Relaxed structures: TiGeO4

One point defect at a time was put into TiGeO4: O vacancy; Ge vacancy; Ti-on-Ge antisite. The perfect cell has 24 atoms. Its lattice was held, and the atoms relaxed.

TiGeO4 (I41/a), relaxed in PBEsol (VASP):
{"group": "I4_1/a", "origin": 2, "cell": {"a": 4.699, "c": 10.205}, "sites": [["Ge", "4b", 0, 0.25, 0.625], ["O", "16f", 0.1928, 0.0239, 0.2926], ["Ti", "4a", 0, 0.25, 0.125]]}

A neutral O vacancy in TiGeO4 (I41/a), 24-atom cell, relaxed in PBEsol (VASP):
23
Lattice="-2.3494 -2.3494 -5.1027 -2.3494 -2.3494 5.1027 -4.6989 4.6989 0" pbc="T T T"
O -3.623 -1.465 -4.261
O -5.798 1.417 -4.299
Ge -2.386 -0.018 -2.546
Ge -6.821 0.251 -2.395
O -3.233 -1.332 -1.7
O -3.889 1.253 -0.907
O -5.606 3.282 -0.855
O -3.788 -3.408 -0.804
O -5.599 -1.309 -0.843
Ge -4.736 4.659 -0.055
Ge -4.728 -0.013 0.027
Ti -2.396 2.32 0
Ti -2.414 -2.3 0.079
O -6.079 0.882 0.744
O -3.432 -0.882 0.875
O -3.41 -3.236 1.734
O -5.972 -1.432 1.679
O -3.416 1.427 1.668
O -5.992 3.25 1.76
Ti -2.356 -0.015 2.535
Ti -6.908 0.122 2.517
O -5.557 1.084 3.312
O -3.802 -1.126 3.437

A neutral Ge vacancy in TiGeO4 (I41/a), 24-atom cell, spin-polarized, relaxed in PBEsol (VASP):
23
Lattice="-2.3494 -2.3494 -5.1027 -2.3494 -2.3494 5.1027 -4.6989 4.6989 0" pbc="T T T"
O -3.737 -1.368 -4.19
O -5.661 1.368 -4.19
Ti -4.659 -2.315 -2.546
Ti -4.738 2.315 -2.546
O -3.191 -1.178 -1.698
O -6.206 1.178 -1.698
O -3.732 -3.274 -0.916
O -5.565 -1.28 -0.871
O -3.833 1.28 -0.871
O -5.665 3.274 -0.916
Ti -2.349 -2.349 0.003
Ge -4.699 0 -0.001
O -3.433 -0.887 0.879
O -5.965 0.887 0.879
O -3.36 -3.276 1.708
O -5.906 -1.492 1.688
O -3.492 1.492 1.688
O -6.038 3.276 1.708
Ge -4.576 -2.312 2.536
Ge -4.822 2.312 2.536
O -3.764 -1.018 3.414
O -5.633 1.018 3.414
Ti -4.699 0 5.093

A neutral Ti-on-Ge antisite in TiGeO4 (I41/a), 24-atom cell, relaxed in PBEsol (VASP):
24
Lattice="-2.3494 -2.3494 -5.1027 -2.3494 -2.3494 5.1027 -4.6989 4.6989 0" pbc="T T T"
Ti -4.699 0 -5.07
O -3.705 -1.421 -4.253
O -5.693 1.421 -4.253
Ti -4.677 -2.313 -2.549
Ti -4.72 2.313 -2.549
O -3.264 -1.234 -1.718
O -6.134 1.234 -1.718
O -3.764 -3.348 -0.861
O -5.634 3.348 -0.861
O -5.608 -1.301 -0.834
O -3.789 1.301 -0.834
Ti -2.349 -2.349 -0.033
Ge -4.699 0 0.003
O -3.417 -0.921 0.85
O -5.981 0.921 0.85
O -3.476 -3.324 1.663
O -5.939 -1.421 1.725
O -3.459 1.421 1.725
O -5.922 3.324 1.663
Ge -4.663 -2.335 2.544
Ge -4.735 2.335 2.544
O -3.709 -1.137 3.435
O -5.689 1.137 3.435
Ti -2.349 -2.349 5.094
